Orthorhombic Nb2SnPb3 from first principles

Nb2SnPb3 was built from NbSn2 (Fddd) by replacing 75% of the Sn by Pb in an ordered pattern.

The DFT code relaxed the cell in r2SCAN, with the DFT code's soft PAW datasets, plane waves to 500 eV, Gaussian smearing of 0.1 eV. A copy was also relaxed with the hybrid HSE06, PBEsol and the machine-learned potential PET-MAD-S 1.6.

Computing times, on virtual CPUs of a shared AMD EPYC server
Method | k-points | One run
r2SCAN | 6×6×6 | 3.1 min on 1 CPU
PBEsol | 6×6×6 | 2.2 min on 1 CPU
HSE06 | 6×6×6 | 94 s on 12 CPUs
PET-MAD-S 1.6 | n/a | under 1 s on 1 CPU
One run is the wall time to compute the 12-atom cell from scratch, at fixed geometry with those k-points, plus any analysis of its bands, orbitals and charges, which differs between methods.

HSE06 tends to make a metal's bands too wide and its moments too large, so a GGA is often nearer to measurement. The density of states is a broadened average over interpolated bands, and can be 20% or more from the value at the Fermi level itself.

Property | r2SCAN | HSE06 | PBEsol | PET-MAD-S 1.6
Formation energy (eV/atom) | 0.040 | 0.024 | 0.041 | 0.048
Volume per atom (Å³) | 23.87 | 23.48 | 23.20 | 23.81
Bulk modulus (GPa) | 93 | n/a | 97 | 85
Density of states within 0.4 eV of E_F (states/eV per atom) | 0.53 | 0.43 | 0.56 | n/a
Shear modulus (GPa) | 43 | n/a | 47 | 46
Debye temperature from elasticity (K) | 232 | n/a | 239 | 238

It has no band gap in r2SCAN, and the states at the Fermi level are mainly Nb d and Pb p. It has none in HSE06 either.

At 0 K, PBEsol finds no imaginary vibration at the zone centre. In r2SCAN it is unstable against its elements.

The crystal is orthorhombic (Fdd2). Its primitive cell in fractional coordinates:
a, b, c = 5.769, 5.785, 10.312 Å; α, β, γ = 81.98°, 106.24°, 119.91°
Nb 0.1237 0.5 0.2473
Nb 0.6284 0 0.2568
Nb 0.3784 0.5 0.7568
Nb 0.3737 0 0.7473
Pb 0.0849 0.166 0.501
Pb 0.6689 0.334 0.001
Pb 0.4161 0.834 0.501
Pb 0.3321 0.666 0.001
Pb 0.8312 0.5 0.6623
Pb 0.0812 0 0.1623
Sn 0.9158 0 0.8315
Sn 0.6658 0.5 0.3315